Trigonal Al4NP2As from first principles

Al4NP2As was modelled from In4NP2As (R3m; itself made from InP by substitution) by replacing In by Al.

We optimised the atoms and lattice with plane-wave PBE in Quantum ESPRESSO, keeping the symmetry. We then ran r2SCAN (VASP) on the result. For comparison we relaxed it with the machine-learned potential PET-MAD-S 1.6.

Computing times, on virtual CPUs of a shared server
Method | k-points | One run
PBE (Quantum ESPRESSO) | 12×12×12 | 3 min on 8 CPUs
r2SCAN (VASP) | 12×12×12 | not given
PET-MAD-S 1.6 | n/a | under 1 s on 1 CPU
One run is the wall time to compute the 8-atom cell from scratch, at fixed geometry with those k-points, plus any analysis of its bands, orbitals and charges, which differs between methods.

A machine-learned potential finds that this structure, once disturbed, distorts and gains at least 66 meV per atom. The formation energy's elemental references include orthorhombic P.

The crystal is trigonal (R3m). Its primitive cell in extended XYZ format, in Å:
8
Lattice="-3.7494 0 0 -1.8747 -3.247 0 -1.8747 1.0824 12.3319" pbc="T T T"
N -1.875 -1.082 3.941
P -3.749 -2.165 9.978
P -3.749 0 6.739
As -3.749 -2.165 1.002
Al -3.749 0 0.014
Al -3.749 0 9.11
Al -1.875 -1.082 5.843
Al -3.749 -2.165 3.451

Property | Method and value
Band gap (eV) | PBE gives 0.00, r2SCAN gives 0.18
Formation energy (eV/atom) | PBE gives −0.514, PET-MAD-S 1.6 gives −0.640
Volume per atom (Å³) | PBE gives 18.77, PET-MAD-S 1.6 gives 18.36
Bulk modulus (GPa) | PET-MAD-S 1.6 gives 91
Shear modulus (GPa) | PET-MAD-S 1.6 gives 46

It has no band gap in PBE.

At 0 K, local-orbital PBE in the program CP2K finds no imaginary vibration at the zone centre, though PET-MAD-S 1.6 finds a vibration that is very soft or unstable.